Relaxed structures: Yb4Rh7Sb6

In Yb4Rh7Sb6, one Rh atom in 14 (6-fold site) was replaced by Co, Ag or Au. All runs used one cell of 34 atoms, in which the atoms and the lattice relaxed.

Yb4Rh7Sb6 (Im-3m), relaxed in r2SCAN:
{"group": "Im-3m", "cell": {"a": 8.719}, "sites": [["Rh", "2a", 0, 0, 0], ["Rh", "12d", 0, 0.25, 0.5], ["Sb", "12e", 0, 0, 0.3182], ["Yb", "8c", 0.25, 0.25, 0.25]]}

Yb4Rh7Sb6 (Im-3m), relaxed in PBEsol:
{"group": "Im-3m", "cell": {"a": 8.642}, "sites": [["Rh", "2a", 0, 0, 0], ["Rh", "12d", 0, 0.25, 0.5], ["Sb", "12e", 0, 0, 0.3164], ["Yb", "8c", 0.25, 0.25, 0.25]]}

Co substituting for Rh (6-fold site) in Yb4Rh7Sb6 (Im-3m), 1 in 14, spin-polarized, relaxed in r2SCAN:
{"group": "Pm-3m", "cell": {"a": 8.724}, "sites": [["Co", "1a", 0, 0, 0], ["Rh", "1b", 0.5, 0.5, 0.5], ["Rh", "12h", 0, 0.2494, 0.5], ["Sb", "6e", 0, 0, 0.3194], ["Sb", "6f", 0.1811, 0.5, 0.5], ["Yb", "8g", 0.2499, 0.2499, 0.2499]]}

Co substituting for Rh (6-fold site) in Yb4Rh7Sb6 (Im-3m), 1 in 14, spin-polarized, relaxed in PBEsol:
{"group": "Pm-3m", "cell": {"a": 8.619}, "sites": [["Co", "1a", 0, 0, 0], ["Rh", "1b", 0.5, 0.5, 0.5], ["Rh", "12h", 0, 0.2488, 0.5], ["Sb", "6e", 0, 0, 0.312], ["Sb", "6f", 0.1833, 0.5, 0.5], ["Yb", "8g", 0.2505, 0.2505, 0.2505]]}

Ag substituting for Rh (6-fold site) in Yb4Rh7Sb6 (Im-3m), 1 in 14, relaxed in r2SCAN:
{"group": "Pm-3m", "cell": {"a": 8.783}, "sites": [["Ag", "1a", 0, 0, 0], ["Rh", "1b", 0.5, 0.5, 0.5], ["Rh", "12h", 0, 0.2512, 0.5], ["Sb", "6e", 0, 0, 0.3278], ["Sb", "6f", 0.1809, 0.5, 0.5], ["Yb", "8g", 0.2497, 0.2497, 0.2497]]}

Ag substituting for Rh (6-fold site) in Yb4Rh7Sb6 (Im-3m), 1 in 14, relaxed in PBEsol:
{"group": "Pm-3m", "cell": {"a": 8.699}, "sites": [["Ag", "1a", 0, 0, 0], ["Rh", "1b", 0.5, 0.5, 0.5], ["Rh", "12h", 0, 0.2513, 0.5], ["Sb", "6e", 0, 0, 0.3254], ["Sb", "6f", 0.1831, 0.5, 0.5], ["Yb", "8g", 0.2496, 0.2496, 0.2496]]}

Au substituting for Rh (6-fold site) in Yb4Rh7Sb6 (Im-3m), 1 in 14, relaxed in r2SCAN:
{"group": "Pm-3m", "cell": {"a": 8.777}, "sites": [["Au", "1a", 0, 0, 0], ["Rh", "1b", 0.5, 0.5, 0.5], ["Rh", "12h", 0, 0.2514, 0.5], ["Sb", "6e", 0, 0, 0.3275], ["Sb", "6f", 0.1813, 0.5, 0.5], ["Yb", "8g", 0.2501, 0.2501, 0.2501]]}

Au substituting for Rh (6-fold site) in Yb4Rh7Sb6 (Im-3m), 1 in 14, relaxed in PBEsol:
{"group": "Pm-3m", "cell": {"a": 8.698}, "sites": [["Au", "1a", 0, 0, 0], ["Rh", "1b", 0.5, 0.5, 0.5], ["Rh", "12h", 0, 0.2515, 0.5], ["Sb", "6e", 0, 0, 0.3254], ["Sb", "6f", 0.1834, 0.5, 0.5], ["Yb", "8g", 0.2501, 0.2501, 0.2501]]}
